Crystal record: Cs2LiBiI6 (P4/mmm)

The starting structure is that of CsPbI3 (Pm-3m), with Pb replaced by equal parts of Li and Bi in one ordered arrangement.

PBEsol: plane-wave DFT (VASP), gave the structure
HSE06@PBE: hybrid DFT (GPAW), at the PBEsol geometry
PET-OMat-S: machine-learned potential, relaxed for itself
r2SCAN: meta-GGA DFT (VASP), at the PBEsol geometry

Computing times, on virtual CPUs of a shared server
Method | k-points | One run
PBEsol (VASP) | 4×4×2 | not given
r2SCAN (VASP) | 4×4×2 | not given
HSE06@PBE (GPAW) | 2×2×1 | 44 s on 2 CPUs
PET-OMat-S | n/a | under 1 s on 1 CPU
One run is the wall time to compute the 10-atom cell from scratch, at fixed geometry with those k-points, plus any analysis of its bands, orbitals and charges, which differs between methods.

A machine-learned potential finds that this structure, once disturbed, distorts and gains at least 26 meV per atom. Spin-orbit coupling is left out of the properties listed below, though the crystal holds Bi and I. The formation energy's elemental references include the I2 molecule.

{"space_group": "P4/mmm (No. 123)", "abc_angstrom": [6.047, 6.047, 12.094], "angles": [90, 90, 90], "sites": [["Li", "1a", 0, 0, 0], ["I", "2f", 0, 0.5, 0], ["I", "2g", 0, 0, 0.2515], ["I", "2e", 0, 0.5, 0.5], ["Cs", "2h", 0.5, 0.5, 0.1984], ["Bi", "1b", 0, 0, 0.5]]}

Li has 6 I at 3.02 to 3.04 Å; Bi has 6 I at 3.01 to 3.02 Å.

Property | Method and value
Band gap (eV) | PBEsol gives 0.08, HSE06@PBE gives 0.87, r2SCAN gives 0.23
Formation energy (eV/atom) | PBEsol gives −1.180, PET-OMat-S gives −1.129
Volume per atom (Å³) | PBEsol gives 44.22, PET-OMat-S gives 48.34
Bulk modulus (GPa) | PET-OMat-S gives 11
Highest TO phonon at Γ (cm⁻¹) | PBEsol gives 189, PET-OMat-S gives 142

The PBEsol gap is so narrow that the bands may be crossed or inverted.

At 0 K, PBEsol finds it unstable, with imaginary vibration at the zone centre (down to 38i cm⁻¹).